Relaxed structures: SnSi4C5

One point defect at a time was put into SnSi4C5: C vacancy (site 2 of 5); Si vacancy (site 1 of 4); Si vacancy (site 2 of 4). The perfect cell has 30 atoms. Its lattice was held, and the atoms relaxed.

A neutral C vacancy (site 2 of 5) in SnSi4C5 (P3m1), 30-atom cell, relaxed in PBEsol (VASP):
{"group": "P31m", "cell": {"a": 5.499, "c": 13.067}, "sites": [["C", "2b", "1/3", "2/3", 0.6699], ["C", "3c", 0, 0.3336, 0.241], ["C", "3c", 0, 0.3368, 0.8598], ["C", "3c", 0, 0.6651, 0.43], ["C", "3c", 0, 0.6672, 0.05], ["Si", "1a", 0, 0, 0.8146], ["Si", "2b", "1/3", "2/3", 0.8137], ["Si", "3c", 0, 0.3333, 0.0045], ["Si", "3c", 0, "1/3", 0.3861], ["Si", "3c", 0, 0.667, 0.1951], ["Sn", "3c", 0, 0.6964, 0.5996]]}

A neutral Si vacancy (site 2 of 4) in SnSi4C5 (P3m1), 30-atom cell, spin-polarized, relaxed in PBEsol (VASP):
{"group": "P31m", "cell": {"a": 5.499, "c": 13.067}, "sites": [["C", "1a", 0, 0, 0.2374], ["C", "1a", 0, 0, 0.8457], ["C", "2b", "1/3", "2/3", 0.2453], ["C", "2b", "1/3", "2/3", 0.8564], ["C", "3c", 0, 0.3321, 0.4327], ["C", "3c", 0, 0.3986, 0.0561], ["C", "3c", 0, 0.6654, 0.6706], ["Si", "1a", 0, 0, 0.3847], ["Si", "2b", "1/3", "2/3", 0.3881], ["Si", "2b", "1/3", "2/3", 0.9992], ["Si", "3c", 0, 0.3398, 0.1952], ["Si", "3c", 0, 0.6671, 0.8132], ["Sn", "3c", 0, 0.3318, 0.5993]]}
